Crystal record: CsNa2PO4 (I-42m)

This crystal was built from KNa2VO4 (I-42m) by replacing K by Cs, then replacing V by P.

PBEsol: plane-wave DFT (VASP), gave the structure
HSE06: hybrid DFT (VASP), relaxed for itself
PET-MAD-S 1.6: machine-learned potential, relaxed for itself

Computing times, on virtual CPUs of a shared Intel Xeon server
Method | k-points | One run
PBEsol (VASP) | 6×6×6 | not given
r2SCAN (GPAW) | 6×6×6 | 4.3 min on 4 CPUs
TASK (GPAW) | 6×6×6 | 2.4 min on 2 CPUs
DD-RSH-CAM (VASP) | 3×3×3 | not given
HSE06 (VASP) | 3×3×3 | not given
RPA@r2SCAN (VASP) | n/a | not given
PET-MAD-S 1.6 | n/a | under 1 s on 1 CPU
One run is the wall time to compute the 8-atom cell from scratch, at fixed geometry with those k-points, plus any analysis of its bands, orbitals and charges, which differs between methods. One run of DD-RSH-CAM (VASP) leaves out the run for its permittivity. Semilocal runs correct the energies, forces and stresses of HSE06 (VASP) for a coarse k-mesh, and a single run's time leaves them out. The RPA's time for a cell covers about twenty starts of its program, on the primitive cell and several k-meshes, which count as one run.

The formation energy's elemental references include orthorhombic P. The HSE06 k-mesh is coarse, which can put its gap about 0.05 eV off.

The crystal is tetragonal (I-42m). Its primitive cell in JSON:
{"lattice_angstrom": [[-2.867, 2.867, 3.7825], [2.867, -2.867, 3.7825], [2.867, 2.867, -3.7825]], "species": ["O", "O", "O", "O", "Na", "Na", "Cs", "P"], "fractional": [[0.5377, 0.5377, 0.3142], [0.4623, 0.7766, 0.0], [0.2234, 0.2234, 0.6858], [0.7766, 0.4623, 0.0], [0.75, 0.25, 0.5], [0.25, 0.75, 0.5], [0.0, 0.0, 0.0], [0.5, 0.5, 0.0]]}

At 0 K, PBEsol finds no imaginary vibration at the zone centre. The RPA's numerical error is about 5 meV per atom in a crystal with a clear gap and 15 in one without, or at times three times that, so it doesn't resolve smaller differences. In RPA@r2SCAN (VASP), at the PBEsol geometry and so with some strain energy, this crystal's formation energy from the elements is −2.382 eV/atom.

Property | PBEsol | HSE06 | PET-MAD-S 1.6
Band gap (eV) | 4.02 | 5.70 | n/a
Formation energy (eV/atom) | −2.228 | −2.265 | n/a
Volume per atom (Å³) | 15.55 | 15.79 | 15.51
Mean static permittivity | 6.8 | n/a | n/a

In PBEsol the gap is direct; the valence edge is mainly O p; the conduction edge is mainly O s and Na s. The hybrid DD-RSH-CAM in the program VASP disagrees on the band gap, giving 8.31 eV. TASK in the program GPAW disagrees on the band gap, giving 7.20 eV.